Hexagonal AuAgSn2In2 from first principles

AuAgSn2In2 was modelled from AuAgCu2In2 (P-6m2; itself made from Cu2In by substitution) by replacing Cu by Sn.

We optimised the atoms and lattice with plane-wave PBE in VASP, keeping the symmetry. For comparison we relaxed it with the machine-learned potential PET-OMat-S.

Computing times, on virtual CPUs of a shared server
Method | k-points | One run
PBE (VASP) | 9×9×7 | not given
SCAN (GPAW) | 9×9×7 | 2.5 min on 6 CPUs
PET-OMat-S | n/a | under 1 s on 1 CPU
One run is the wall time to compute the 6-atom cell from scratch, at fixed geometry with those k-points, plus any analysis of its bands, orbitals and charges, which differs between methods.

A machine-learned potential finds that this structure, once disturbed, distorts and gains at least 60 meV per atom. The density of states is a broadened average over interpolated bands, and can be 20% or more from the value at the Fermi level itself.

The crystal is hexagonal (P-6m2). Its primitive cell in POSCAR format:
AuAgSn2In2
1.0
5.0565 0 0
-2.5282 4.379 0
0 0 6.5296
Sn Ag In Au
2 1 2 1
Direct
0 0 0.7493
0 0 0.2507
0.3333 0.6667 0.5
0.6667 0.3333 0.5
0.3333 0.6667 0
0.6667 0.3333 0

At 0 K, PET-OMat-S finds it unstable, with imaginary vibration at the zone centre (down to 41i cm⁻¹).

Formation energy (eV/atom): PBE gives 0.015, PET-OMat-S gives 0.000
Volume per atom (Å³): PBE gives 24.10, PET-OMat-S gives 24.32
Density of states at E_F (states/eV per atom): PBE gives 0.37

It has no band gap in PBE. With 12×12×9 k-points in place of 9×9×7, PBE gives a density of states at E_F of 0.42 states/eV per atom.